Tetragonal Zr5WZn2 from first principles

This crystal was derived from Ti5WZn2 (I4/mmm) by replacing Ti by Zr.

We optimised the atoms and lattice with plane-wave r2SCAN in our DFT code, keeping the symmetry. For comparison we relaxed it with the hybrid HSE06 (our DFT code), PBEsol (our DFT code) and the machine-learned potential PET-OMAD-S.

Computing times, on virtual CPUs of a shared AMD EPYC server
Method | k-points | One run
r2SCAN (our DFT code) | 9×9×9 | 82 s on 1 CPU
PBEsol (our DFT code) | 9×9×9 | 47 s on 1 CPU
MS-B86bl (VASP) | 9×9×9 | not given
HSE06 (our DFT code) | 7×7×7 | 38 s on 8 CPUs
PET-OMAD-S | n/a | under 1 s on 1 CPU
One run is the wall time to compute the 8-atom cell from scratch, at fixed geometry with those k-points, plus any analysis of its bands, orbitals and charges, which differs between methods.

HSE06 tends to make a metal's bands too wide and its moments too large, so a GGA is often nearer to measurement. The density of states is a broadened average over interpolated bands, and can be 20% or more from the value at the Fermi level itself.

The crystal is tetragonal (I4/mmm). Its primitive cell in POSCAR format:
Zr5WZn2
1.0
0 -4.8842 0
-4.8842 0 0
2.4421 -2.4421 -6.5458
Zr Zn W
5 2 1
Direct
0 0 0
0.6268 0.8732 0.7465
0.3732 0.1268 0.2535
0.1268 0.3732 0.7465
0.8732 0.6268 0.2535
0.2502 0.7498 0.4996
0.7498 0.2502 0.5004
0.5 0.5 0

Property | r2SCAN | HSE06 | PBEsol | PET-OMAD-S
Formation energy (eV/atom) | −0.059 | −0.015 | −0.081 | −0.075
Volume per atom (Å³) | 19.52 | 19.76 | 18.83 | 18.91
Bulk modulus (GPa) | n/a | n/a | 117 | 107
Density of states at E_F (states/eV per atom) | 1.06 | 0.83 | 1.04 | n/a
Shear modulus (GPa) | n/a | n/a | 35 | 20
Debye temperature from elasticity (K) | n/a | n/a | 256 | 194
Highest phonon at Γ (cm⁻¹) | n/a | n/a | 194 | 190

It has no band gap in r2SCAN, and the states at the Fermi level are mainly Zr d. It has none in HSE06 either.

At 0 K, r2SCAN finds almost no stiffness against one strain, though PBEsol finds no imaginary vibration at the zone centre.